Relaxed structures: W3Zn2CdAl6

In W3Zn2CdAl6, every Al atom was replaced by Mg, Ga, Ge or In. Each began in the structure of W3Zn2CdAl6, and the atoms and the lattice relaxed within its symmetry.

W3Zn2CdAl6 (Fmmm), relaxed in PBEsol (our DFT code):
{"group": "Fmmm", "cell": {"a": 5.396, "b": 8.275, "c": 16.163}, "sites": [["Al", "8f", 0.25, 0.25, 0.25], ["Al", "16j", 0.25, 0.25, 0.0853], ["Cd", "4a", 0, 0, 0], ["W", "4b", 0, 0, 0.5], ["W", "8i", 0, 0, 0.1708], ["Zn", "8i", 0, 0, 0.3346]]}

W3Zn2CdAl6 (Fmmm), relaxed in HSE12 (our DFT code):
{"group": "Fmmm", "cell": {"a": 5.414, "b": 8.28, "c": 16.215}, "sites": [["Al", "8f", 0.25, 0.25, 0.25], ["Al", "16j", 0.25, 0.25, 0.0854], ["Cd", "4a", 0, 0, 0], ["W", "4b", 0, 0, 0.5], ["W", "8i", 0, 0, 0.1703], ["Zn", "8i", 0, 0, 0.3343]]}

W3Zn2CdMg6 (Fmmm), unstable to distortion according to a learned potential, relaxed in PBEsol (our DFT code):
{"group": "Fmmm", "cell": {"a": 5.611, "b": 8.647, "c": 16.802}, "sites": [["Cd", "4a", 0, 0, 0], ["Mg", "8f", 0.25, 0.25, 0.25], ["Mg", "16j", 0.25, 0.25, 0.0849], ["W", "4b", 0, 0, 0.5], ["W", "8i", 0, 0, 0.1743], ["Zn", "8i", 0, 0, 0.3355]]}

W3Zn2CdMg6 (Fmmm), unstable to distortion according to a learned potential, relaxed in HSE06 (our DFT code):
{"group": "Fmmm", "cell": {"a": 5.654, "b": 8.65, "c": 16.952}, "sites": [["Cd", "4a", 0, 0, 0], ["Mg", "8f", 0.25, 0.25, 0.25], ["Mg", "16j", 0.25, 0.25, 0.0849], ["W", "4b", 0, 0, 0.5], ["W", "8i", 0, 0, 0.175], ["Zn", "8i", 0, 0, 0.3357]]}

W3Zn2CdMg6 (Fmmm), unstable to distortion according to a learned potential, relaxed in HSE12 (our DFT code):
{"group": "Fmmm", "cell": {"a": 5.649, "b": 8.605, "c": 16.986}, "sites": [["Cd", "4b", 0, 0, 0.5], ["Mg", "8f", 0.25, 0.25, 0.25], ["Mg", "16j", 0.25, 0.25, 0.085], ["W", "4a", 0, 0, 0], ["W", "8i", 0, 0, 0.3241], ["Zn", "8i", 0, 0, 0.1641]]}

W3Zn2CdGa6 (Fmmm), relaxed in PBEsol (our DFT code):
{"group": "Fmmm", "cell": {"a": 5.364, "b": 8.332, "c": 16.064}, "sites": [["Cd", "4a", 0, 0, 0], ["Ga", "8f", 0.25, 0.25, 0.25], ["Ga", "16j", 0.25, 0.25, 0.0857], ["W", "4b", 0, 0, 0.5], ["W", "8i", 0, 0, 0.1713], ["Zn", "8i", 0, 0, 0.335]]}

W3Zn2CdGa6 (Fmmm), relaxed in HSE06 (our DFT code):
{"group": "Fmmm", "cell": {"a": 5.404, "b": 8.358, "c": 16.182}, "sites": [["Cd", "4b", 0, 0, 0.5], ["Ga", "8f", 0.25, 0.25, 0.25], ["Ga", "16j", 0.25, 0.25, 0.0856], ["W", "4a", 0, 0, 0], ["W", "8i", 0, 0, 0.3293], ["Zn", "8i", 0, 0, 0.1654]]}

W3Zn2CdGa6 (Fmmm), relaxed in HSE12 (our DFT code):
{"group": "Fmmm", "cell": {"a": 5.397, "b": 8.342, "c": 16.161}, "sites": [["Cd", "4a", 0, 0, 0], ["Ga", "8f", 0.25, 0.25, 0.25], ["Ga", "16j", 0.25, 0.25, 0.0856], ["W", "4b", 0, 0, 0.5], ["W", "8i", 0, 0, 0.1706], ["Zn", "8i", 0, 0, 0.3345]]}

W3Zn2CdGe6 (Fmmm), unstable to distortion according to a learned potential, relaxed in PBEsol (our DFT code):
{"group": "Fmmm", "cell": {"a": 5.494, "b": 7.888, "c": 17.461}, "sites": [["Cd", "4a", 0, 0, 0], ["Ge", "8f", 0.25, 0.25, 0.25], ["Ge", "16j", 0.25, 0.25, 0.0879], ["W", "4b", 0, 0, 0.5], ["W", "8i", 0, 0, 0.1872], ["Zn", "8i", 0, 0, 0.3415]]}

W3Zn2CdGe6 (Fmmm), unstable to distortion according to a learned potential, relaxed in HSE06 (our DFT code):
{"group": "Fmmm", "cell": {"a": 5.473, "b": 7.901, "c": 17.732}, "sites": [["Cd", "4b", 0, 0, 0.5], ["Ge", "8f", 0.25, 0.25, 0.25], ["Ge", "16j", 0.25, 0.25, 0.0882], ["W", "4a", 0, 0, 0], ["W", "8i", 0, 0, 0.3111], ["Zn", "8i", 0, 0, 0.1583]]}

W3Zn2CdGe6 (Fmmm), unstable to distortion according to a learned potential, relaxed in HSE12 (our DFT code):
{"group": "Fmmm", "cell": {"a": 5.454, "b": 7.886, "c": 17.729}, "sites": [["Cd", "4a", 0, 0, 0], ["Ge", "8f", 0.25, 0.25, 0.25], ["Ge", "16j", 0.25, 0.25, 0.0883], ["W", "4b", 0, 0, 0.5], ["W", "8i", 0, 0, 0.1889], ["Zn", "8i", 0, 0, 0.3417]]}

W3Zn2CdIn6 (Fmmm), relaxed in PBEsol (our DFT code):
{"group": "Fmmm", "cell": {"a": 5.702, "b": 8.904, "c": 17.078}, "sites": [["Cd", "4a", 0, 0, 0], ["In", "8f", 0.25, 0.25, 0.25], ["In", "16j", 0.25, 0.25, 0.0847], ["W", "4b", 0, 0, 0.5], ["W", "8i", 0, 0, 0.1706], ["Zn", "8i", 0, 0, 0.334]]}

W3Zn2CdIn6 (Fmmm), relaxed in vdW-DF3-opt2 (Quantum ESPRESSO):
{"group": "Fmmm", "cell": {"a": 5.735, "b": 8.964, "c": 17.17}, "sites": [["Cd", "4a", 0, 0, 0], ["In", "8f", 0.25, 0.25, 0.25], ["In", "16j", 0.25, 0.25, 0.0847], ["W", "4b", 0, 0, 0.5], ["W", "8i", 0, 0, 0.1708], ["Zn", "8i", 0, 0, 0.334]]}

W3Zn2CdIn6 (Fmmm), relaxed in HSE06 (our DFT code):
{"group": "Fmmm", "cell": {"a": 5.747, "b": 8.929, "c": 17.216}, "sites": [["Cd", "4a", 0, 0, 0], ["In", "8f", 0.25, 0.25, 0.25], ["In", "16j", 0.25, 0.25, 0.0847], ["W", "4b", 0, 0, 0.5], ["W", "8i", 0, 0, 0.17], ["Zn", "8i", 0, 0, 0.3335]]}

W3Zn2CdIn6 (Fmmm), relaxed in HSE12 (our DFT code):
{"group": "Fmmm", "cell": {"a": 5.738, "b": 8.912, "c": 17.191}, "sites": [["Cd", "4a", 0, 0, 0], ["In", "8f", 0.25, 0.25, 0.25], ["In", "16j", 0.25, 0.25, 0.0847], ["W", "4b", 0, 0, 0.5], ["W", "8i", 0, 0, 0.1699], ["Zn", "8i", 0, 0, 0.3335]]}

W3Zn2CdIn6 (Fmmm), held on the lattice of W3Zn2CdAl6, relaxed in r2SCAN (our DFT code):
{"group": "Fmmm", "cell": {"a": 5.415, "b": 8.279, "c": 16.22}, "sites": [["Cd", "4a", 0, 0, 0], ["In", "8f", 0.25, 0.25, 0.25], ["In", "16j", 0.25, 0.25, 0.0849], ["W", "4b", 0, 0, 0.5], ["W", "8i", 0, 0, 0.1704], ["Zn", "8i", 0, 0, 0.3342]]}

W3Zn2CdIn6 (Fmmm), held on the lattice of W3Zn2CdAl6, relaxed in PBEsol (our DFT code):
{"group": "Fmmm", "cell": {"a": 5.396, "b": 8.275, "c": 16.163}, "sites": [["Cd", "4a", 0, 0, 0], ["In", "8f", 0.25, 0.25, 0.25], ["In", "16j", 0.25, 0.25, 0.0849], ["W", "4b", 0, 0, 0.5], ["W", "8i", 0, 0, 0.1705], ["Zn", "8i", 0, 0, 0.3344]]}

W3Zn2CdIn6 (Fmmm), held on the lattice of W3Zn2CdAl6, relaxed in HSE06 (our DFT code):
{"group": "Fmmm", "cell": {"a": 5.421, "b": 8.29, "c": 16.235}, "sites": [["Cd", "4b", 0, 0, 0.5], ["In", "8f", 0.25, 0.25, 0.25], ["In", "16j", 0.25, 0.25, 0.0849], ["W", "4a", 0, 0, 0], ["W", "8i", 0, 0, 0.3299], ["Zn", "8i", 0, 0, 0.1659]]}

W3Zn2CdIn6 (Fmmm), held on the lattice of W3Zn2CdAl6, relaxed in HSE12 (our DFT code):
{"group": "Fmmm", "cell": {"a": 5.414, "b": 8.28, "c": 16.215}, "sites": [["Cd", "4a", 0, 0, 0], ["In", "8f", 0.25, 0.25, 0.25], ["In", "16j", 0.25, 0.25, 0.0849], ["W", "4b", 0, 0, 0.5], ["W", "8i", 0, 0, 0.17], ["Zn", "8i", 0, 0, 0.334]]}
